Computed properties of Cu2SnGeO6 (R3)

Cu2SnGeO6 was derived from Zn2SnGeO6 (R3; itself made from ZnSnO3 by substitution) by replacing Zn by Cu.

Structure relaxed by PBE in a DFT program. Relaxed separately: the machine-learned potential SevenNet-0.

Computing times, on virtual CPUs of a shared Intel Xeon (Granite Rapids) server
Method | k-points | One run
PBE | 7×7×7 | 4 min on 2 CPUs
r2SCAN | 7×7×7 | 5.6 min on 2 CPUs
HSE06 | 4×4×4 | 14 min on 2 CPUs
SevenNet-0 | n/a | under 1 s on 1 CPU
One run is the wall time to compute the 10-atom cell from scratch, at fixed geometry with those k-points, plus any analysis of its bands, orbitals and charges, which differs between methods.

A machine-learned potential finds that this structure, once disturbed, distorts and gains at least 35 meV per atom. The density of states is a broadened average over interpolated bands, and can be 20% or more from the value at the Fermi level itself. Bulk Cu2SnGeO6 was computed with parallel spins. At its relaxed geometry under PBE, the lower of two antiparallel starts ends about 50 meV per magnetic atom higher, and no other order was tried.

The crystal is trigonal (R3). Its primitive cell in POSCAR format:
Cu2SnGeO6
1.0
2.6058 1.5045 4.6619
-2.6058 1.5045 4.6619
0 -3.009 4.6619
O Cu Ge Sn
6 2 1 1
Direct
0.0432 0.465 0.7518
0.7518 0.0432 0.465
0.465 0.7518 0.0432
0.942 0.5774 0.217
0.5774 0.217 0.942
0.217 0.942 0.5774
0.3628 0.3628 0.3628
0.6422 0.6422 0.6422
0.8483 0.8483 0.8483
0.1502 0.1502 0.1502

Method | Formation energy (eV/atom) | Spin moment per atom (μB) | Volume per atom (Å³) | Density of states at E_F (states/eV per atom)
PBE | −1.041 | 0.20 | 10.97 | 0.60
SevenNet-0 | −1.123 | n/a | 11.18 | n/a

It has no band gap in PBE, and the states at the Fermi level are mainly Cu d and O p.

At 0 K, SevenNet-0 finds it unstable against strain.